Relaxed structures: NbAsO5

A uniaxial stress strained NbAsO5 along [110]. Positive strain is tensile. The atoms and the rest of the lattice relaxed, so that the only stress is the imposed one.

NbAsO5 (P4/nmm), -2% uniaxial strain along [110], relaxed in PBE (VASP):
{"group": "Cmme", "cell": {"a": 9.378, "b": 9.643, "c": 4.188}, "sites": [["As", "4b", 0.25, 0, 0.5], ["Nb", "4g", 0, 0.25, 0.7924], ["O", "4g", 0, 0.25, 0.2155], ["O", "16o", 0.1473, 0.1034, 0.7351]]}

NbAsO5 (P4/nmm), -1% uniaxial strain along [110], relaxed in PBE (VASP):
{"group": "Cmme", "cell": {"a": 9.474, "b": 9.607, "c": 4.168}, "sites": [["As", "4b", 0.25, 0, 0.5], ["Nb", "4g", 0, 0.25, 0.7897], ["O", "4g", 0, 0.25, 0.2153], ["O", "16o", 0.1469, 0.1034, 0.7346]]}

NbAsO5 (P4/nmm), +1% uniaxial strain along [110], relaxed in PBE (VASP):
{"group": "Cmme", "cell": {"a": 9.532, "b": 9.665, "c": 4.133}, "sites": [["As", "4b", 0.25, 0, 0.5], ["Nb", "4g", 0, 0.25, 0.2158], ["O", "4g", 0, 0.25, 0.7856], ["O", "16o", 0.1466, 0.1037, 0.2665]]}

NbAsO5 (P4/nmm), +2% uniaxial strain along [110], relaxed in PBE (VASP):
{"group": "Cmme", "cell": {"a": 9.494, "b": 9.761, "c": 4.117}, "sites": [["As", "4b", 0.25, 0, 0.5], ["Nb", "4g", 0, 0.25, 0.2185], ["O", "4g", 0, 0.25, 0.7863], ["O", "16o", 0.1466, 0.1039, 0.2671]]}

NbAsO5 (P4/nmm), +2% uniaxial strain along [110], other dimensions held, relaxed in PBE (VASP):
{"group": "Cmme", "cell": {"a": 9.57, "b": 9.761, "c": 4.15}, "sites": [["As", "4b", 0.25, 0, 0.5], ["Nb", "4g", 0, 0.25, 0.221], ["O", "4g", 0, 0.25, 0.7935], ["O", "16o", 0.1463, 0.104, 0.2706]]}
